Relaxed structures: Y2Au4Zn5

One point defect at a time was put into Y2Au4Zn5: Zn vacancy (site 1 of 3); Au-on-Zn antisite (site 3 of 3). The perfect cell has 33 atoms. Its lattice was held, and the atoms relaxed.

Y2Au4Zn5 (Fmmm), relaxed in r2SCAN:
{"group": "Fmmm", "cell": {"a": 5.312, "b": 9.044, "c": 17.226}, "sites": [["Au", "16m", 0, 0.1608, 0.1301], ["Y", "8i", 0, 0, 0.3765], ["Zn", "4a", 0, 0, 0], ["Zn", "8e", 0.25, 0.25, 0], ["Zn", "8f", 0.25, 0.25, 0.25]]}

Y2Au4Zn5 (Fmmm), relaxed in PBEsol:
{"group": "Fmmm", "cell": {"a": 5.272, "b": 8.968, "c": 17.141}, "sites": [["Au", "16m", 0, 0.1608, 0.1297], ["Y", "8i", 0, 0, 0.3753], ["Zn", "4a", 0, 0, 0], ["Zn", "8e", 0.25, 0.25, 0], ["Zn", "8f", 0.25, 0.25, 0.25]]}

A neutral Zn vacancy (site 1 of 3) in Y2Au4Zn5 (Fmmm), 33-atom cell, relaxed in r2SCAN:
{"group": "Fmmm", "cell": {"a": 9.044, "b": 15.937, "c": 17.226}, "sites": [["Au", "16n", 0.1578, 0, 0.1278], ["Au", "32p", 0.1614, 0.1658, 0.3705], ["Y", "8i", 0, 0, 0.3733], ["Y", "16m", 0, 0.1673, 0.1248], ["Zn", "8e", 0.25, 0.25, 0], ["Zn", "8f", 0.25, 0.25, 0.25], ["Zn", "8h", 0, 0.1711, 0.5], ["Zn", "16k", 0.25, 0.0827, 0.25], ["Zn", "16o", 0.2415, 0.0815, 0]]}

A neutral Zn vacancy (site 1 of 3) in Y2Au4Zn5 (Fmmm), 33-atom cell, relaxed in PBEsol:
{"group": "Fmmm", "cell": {"a": 8.968, "b": 15.817, "c": 17.141}, "sites": [["Au", "16n", 0.1575, 0, 0.1279], ["Au", "32p", 0.1615, 0.1657, 0.3711], ["Y", "8i", 0, 0, 0.3721], ["Y", "16m", 0, 0.1673, 0.1272], ["Zn", "8e", 0.25, 0.25, 0], ["Zn", "8f", 0.25, 0.25, 0.25], ["Zn", "8h", 0, 0.168, 0.5], ["Zn", "16k", 0.25, 0.0828, 0.25], ["Zn", "16o", 0.235, 0.0821, 0]]}

A neutral Au-on-Zn antisite (site 3 of 3) in Y2Au4Zn5 (Fmmm), 33-atom cell, relaxed in r2SCAN:
{"group": "F222", "cell": {"a": 9.044, "b": 15.937, "c": 17.226}, "sites": [["Au", "4b", 0, 0, 0.5], ["Au", "16k", 0.0887, 0.0837, 0.8806], ["Au", "16k", 0.0902, 0.0888, 0.6263], ["Au", "16k", 0.0909, 0.2494, 0.1198], ["Y", "8h", 0.25, 0.25, 0.6237], ["Y", "16k", 0.2461, 0.0811, 0.3801], ["Zn", "4a", 0, 0, 0], ["Zn", "4c", 0.25, 0.25, 0.25], ["Zn", "8f", 0, 0.166, 0.5], ["Zn", "8f", 0, 0.1673, 0], ["Zn", "8g", 0, 0, 0.248], ["Zn", "8i", 0.25, 0.0817, 0.75], ["Zn", "16k", 0.0024, 0.1671, 0.2477]]}

A neutral Au-on-Zn antisite (site 3 of 3) in Y2Au4Zn5 (Fmmm), 33-atom cell, relaxed in PBEsol:
{"group": "F222", "cell": {"a": 8.968, "b": 15.817, "c": 17.141}, "sites": [["Au", "4a", 0, 0, 0], ["Au", "16k", 0.0885, 0.0836, 0.3801], ["Au", "16k", 0.0904, 0.0885, 0.1261], ["Au", "16k", 0.0908, 0.2494, 0.6202], ["Y", "8h", 0.25, 0.25, 0.1223], ["Y", "16k", 0.246, 0.0812, 0.8814], ["Zn", "4b", 0, 0, 0.5], ["Zn", "4d", 0.25, 0.25, 0.75], ["Zn", "8f", 0, 0.1663, 0], ["Zn", "8f", 0, 0.1673, 0.5], ["Zn", "8g", 0, 0, 0.2516], ["Zn", "8i", 0.25, 0.0821, 0.25], ["Zn", "16k", 0.0025, 0.167, 0.7479]]}
